Relaxed structures: Al3P2Sb

In Al3P2Sb, every Al atom was replaced by B, Ga or In. Each began in the structure of Al3P2Sb, and the atoms and the lattice relaxed within its symmetry.

Al3P2Sb (P-4m2), relaxed in HSE06:
{"group": "P-4m2", "cell": {"a": 4.037, "c": 17.056}, "sites": [["Al", "1a", 0, 0, 0], ["Al", "1c", 0.5, 0.5, 0.5], ["Al", "2e", 0, 0, 0.3073], ["Al", "2f", 0.5, 0.5, 0.1533], ["P", "2g", 0, 0.5, 0.0767], ["P", "2g", 0, 0.5, 0.7698], ["Sb", "2g", 0, 0.5, 0.4039]]}

Al3P2Sb (P-4m2), relaxed in r2SCAN+SOC:
{"group": "P-4m2", "cell": {"a": 4.041, "c": 17.069}, "sites": [["Al", "1a", 0, 0, 0], ["Al", "1c", 0.5, 0.5, 0.5], ["Al", "2e", 0, 0, 0.3072], ["Al", "2f", 0.5, 0.5, 0.1533], ["P", "2g", 0, 0.5, 0.0767], ["P", "2g", 0, 0.5, 0.7699], ["Sb", "2g", 0, 0.5, 0.4038]]}

B3P2Sb (P-4m2), relaxed in HSE06:
{"group": "P-4m2", "cell": {"a": 3.36, "c": 14.356}, "sites": [["B", "1a", 0, 0, 0], ["B", "1c", 0.5, 0.5, 0.5], ["B", "2e", 0, 0, 0.3057], ["B", "2f", 0.5, 0.5, 0.1541], ["P", "2g", 0, 0.5, 0.0771], ["P", "2g", 0, 0.5, 0.7686], ["Sb", "2g", 0, 0.5, 0.4043]]}

B3P2Sb (P-4m2), relaxed in PBEsol:
{"group": "P-4m2", "cell": {"a": 3.357, "c": 14.343}, "sites": [["B", "1a", 0, 0, 0], ["B", "1c", 0.5, 0.5, 0.5], ["B", "2e", 0, 0, 0.3049], ["B", "2f", 0.5, 0.5, 0.1537], ["P", "2g", 0, 0.5, 0.0769], ["P", "2g", 0, 0.5, 0.7691], ["Sb", "2g", 0, 0.5, 0.4039]]}

B3P2Sb (P-4m2), relaxed in r2SCAN+SOC:
{"group": "P-4m2", "cell": {"a": 3.371, "c": 14.408}, "sites": [["B", "1a", 0, 0, 0], ["B", "1c", 0.5, 0.5, 0.5], ["B", "2e", 0, 0, 0.3056], ["B", "2f", 0.5, 0.5, 0.1541], ["P", "2g", 0, 0.5, 0.0771], ["P", "2g", 0, 0.5, 0.7686], ["Sb", "2g", 0, 0.5, 0.4043]]}

Ga3P2Sb (P-4m2), relaxed in HSE06:
{"group": "P-4m2", "cell": {"a": 4.025, "c": 17.039}, "sites": [["Ga", "1a", 0, 0, 0], ["Ga", "1c", 0.5, 0.5, 0.5], ["Ga", "2e", 0, 0, 0.3092], ["Ga", "2f", 0.5, 0.5, 0.1544], ["P", "2g", 0, 0.5, 0.0772], ["P", "2g", 0, 0.5, 0.7681], ["Sb", "2g", 0, 0.5, 0.4049]]}

Ga3P2Sb (P-4m2), relaxed in PBEsol:
{"group": "P-4m2", "cell": {"a": 4.008, "c": 16.943}, "sites": [["Ga", "1a", 0, 0, 0], ["Ga", "1c", 0.5, 0.5, 0.5], ["Ga", "2e", 0, 0, 0.3086], ["Ga", "2f", 0.5, 0.5, 0.1541], ["P", "2g", 0, 0.5, 0.0771], ["P", "2g", 0, 0.5, 0.7686], ["Sb", "2g", 0, 0.5, 0.4047]]}

Ga3P2Sb (P-4m2), relaxed in r2SCAN:
{"group": "P-4m2", "cell": {"a": 4.018, "c": 17.002}, "sites": [["Ga", "1a", 0, 0, 0], ["Ga", "1c", 0.5, 0.5, 0.5], ["Ga", "2e", 0, 0, 0.3089], ["Ga", "2f", 0.5, 0.5, 0.1543], ["P", "2g", 0, 0.5, 0.0772], ["P", "2g", 0, 0.5, 0.7683], ["Sb", "2g", 0, 0.5, 0.4048]]}

Ga3P2Sb (P-4m2), relaxed in r2SCAN+SOC:
{"group": "P-4m2", "cell": {"a": 4.018, "c": 17.004}, "sites": [["Ga", "1a", 0, 0, 0], ["Ga", "1c", 0.5, 0.5, 0.5], ["Ga", "2e", 0, 0, 0.3089], ["Ga", "2f", 0.5, 0.5, 0.1543], ["P", "2g", 0, 0.5, 0.0772], ["P", "2g", 0, 0.5, 0.7683], ["Sb", "2g", 0, 0.5, 0.4048]]}

In3P2Sb (P-4m2), relaxed in PBEsol:
{"group": "P-4m2", "cell": {"a": 4.312, "c": 18.224}, "sites": [["In", "1a", 0, 0, 0], ["In", "1c", 0.5, 0.5, 0.5], ["In", "2e", 0, 0, 0.3093], ["In", "2f", 0.5, 0.5, 0.1543], ["P", "2g", 0, 0.5, 0.0772], ["P", "2g", 0, 0.5, 0.7682], ["Sb", "2g", 0, 0.5, 0.4049]]}

In3P2Sb (P-4m2), relaxed in r2SCAN:
{"group": "P-4m2", "cell": {"a": 4.335, "c": 18.301}, "sites": [["In", "1a", 0, 0, 0], ["In", "1c", 0.5, 0.5, 0.5], ["In", "2e", 0, 0, 0.3097], ["In", "2f", 0.5, 0.5, 0.1544], ["P", "2g", 0, 0.5, 0.0772], ["P", "2g", 0, 0.5, 0.7681], ["Sb", "2g", 0, 0.5, 0.405]]}

In3P2Sb (P-4m2), relaxed in r2SCAN+SOC:
{"group": "P-4m2", "cell": {"a": 4.333, "c": 18.302}, "sites": [["In", "1a", 0, 0, 0], ["In", "1c", 0.5, 0.5, 0.5], ["In", "2e", 0, 0, 0.3097], ["In", "2f", 0.5, 0.5, 0.1544], ["P", "2g", 0, 0.5, 0.0772], ["P", "2g", 0, 0.5, 0.7681], ["Sb", "2g", 0, 0.5, 0.405]]}

Ga3P2Sb (P-4m2), held on the lattice of Al3P2Sb, relaxed in HSE06:
{"group": "P-4m2", "cell": {"a": 4.037, "c": 17.055}, "sites": [["Ga", "1a", 0, 0, 0], ["Ga", "1c", 0.5, 0.5, 0.5], ["Ga", "2e", 0, 0, 0.3092], ["Ga", "2f", 0.5, 0.5, 0.1544], ["P", "2g", 0, 0.5, 0.0772], ["P", "2g", 0, 0.5, 0.7681], ["Sb", "2g", 0, 0.5, 0.405]]}

Ga3P2Sb (P-4m2), held on the lattice of Al3P2Sb, relaxed in PBEsol:
{"group": "P-4m2", "cell": {"a": 4.035, "c": 17.006}, "sites": [["Ga", "1a", 0, 0, 0], ["Ga", "1c", 0.5, 0.5, 0.5], ["Ga", "2e", 0, 0, 0.3087], ["Ga", "2f", 0.5, 0.5, 0.1541], ["P", "2g", 0, 0.5, 0.0771], ["P", "2g", 0, 0.5, 0.7685], ["Sb", "2g", 0, 0.5, 0.4047]]}

Ga3P2Sb (P-4m2), held on the lattice of Al3P2Sb, relaxed in r2SCAN:
{"group": "P-4m2", "cell": {"a": 4.041, "c": 17.07}, "sites": [["Ga", "1a", 0, 0, 0], ["Ga", "1c", 0.5, 0.5, 0.5], ["Ga", "2e", 0, 0, 0.309], ["Ga", "2f", 0.5, 0.5, 0.1543], ["P", "2g", 0, 0.5, 0.0772], ["P", "2g", 0, 0.5, 0.7683], ["Sb", "2g", 0, 0.5, 0.4049]]}

Ga3P2Sb (P-4m2), held on the lattice of Al3P2Sb, relaxed in r2SCAN+SOC:
{"group": "P-4m2", "cell": {"a": 4.041, "c": 17.069}, "sites": [["Ga", "1a", 0, 0, 0], ["Ga", "1c", 0.5, 0.5, 0.5], ["Ga", "2e", 0, 0, 0.309], ["Ga", "2f", 0.5, 0.5, 0.1543], ["P", "2g", 0, 0.5, 0.0772], ["P", "2g", 0, 0.5, 0.7683], ["Sb", "2g", 0, 0.5, 0.4049]]}
